Trigonal CsMgBiBr6 from first principles

This crystal was derived from CsCaBiBr6 (P312) by rearranging the Ca and Bi atoms into a pattern of space group P-31c, then replacing Ca by Mg.

How was it computed?
HSE06: hybrid DFT (VASP), gave the structure
r2SCAN: meta-GGA DFT (VASP), relaxed for itself

Computing times, on virtual CPUs of a shared Intel Xeon server
Method | k-points | One run
HSE06 (VASP) | 2×2×1 | 7.4 min on 2 CPUs
r2SCAN (VASP) | 4×4×2 | 4.3 min on 8 CPUs
LAK (VASP) | 4×4×2 | 25 min on 4 CPUs
TM (VASP) | 4×4×2 | 9.8 min on 4 CPUs
DD-RSH-CAM (VASP) | 2×2×1 | 4.2 min on 4 CPUs
One run is the wall time to compute the 18-atom cell from scratch, at fixed geometry with those k-points, plus any analysis of its bands, orbitals and charges, which differs between methods. One run of DD-RSH-CAM (VASP) leaves out the run for its permittivity. Semilocal runs correct the energies, forces and stresses of HSE06 (VASP) for a coarse k-mesh, and a single run's time leaves them out.

Spin-orbit coupling is left out of the properties listed below, though the crystal holds Bi. The formation energy's elemental references include the Br2 molecule. The HSE06 k-mesh is coarse, which can put its gap about 0.05 eV off.

Where are the atoms?
The crystal is trigonal (P-31c). Its primitive cell in fractional coordinates:
a, b, c = 7.223, 7.223, 16.349 Å; α, β, γ = 90°, 90°, 120°
Mg 0.3333 0.6667 0.25
Mg 0.6667 0.3333 0.75
Bi 0.3333 0.6667 0.75
Bi 0.6667 0.3333 0.25
Br 0.3625 0.9811 0.3471
Br 0.3814 0.0189 0.8471
Br 0.0189 0.3814 0.3471
Br 0.9811 0.3625 0.8471
Br 0.6186 0.6375 0.3471
Br 0.6375 0.6186 0.8471
Br 0.0189 0.6375 0.1529
Br 0.9811 0.6186 0.6529
Br 0.6186 0.9811 0.1529
Br 0.6375 0.0189 0.6529
Br 0.3625 0.3814 0.1529
Br 0.3814 0.3625 0.6529
Cs 0 0 0
Cs 0 0 0.5

What is known of its stability?
At 0 K, the machine-learned potential PET-MAD-S 1.6 finds a vibration that is very soft or unstable.

What does the calculation predict?
Property | HSE06 | r2SCAN
Band gap (eV) | 4.39 | 3.91
Formation energy (eV/atom) | −1.417 | −1.539
Volume per atom (Å³) | 41.04 | 40.64

In HSE06 the gap is indirect; the conduction edge is mainly Bi p and Br p. The hybrid DD-RSH-CAM in the program VASP disagrees on the band gap, giving 5.63 eV.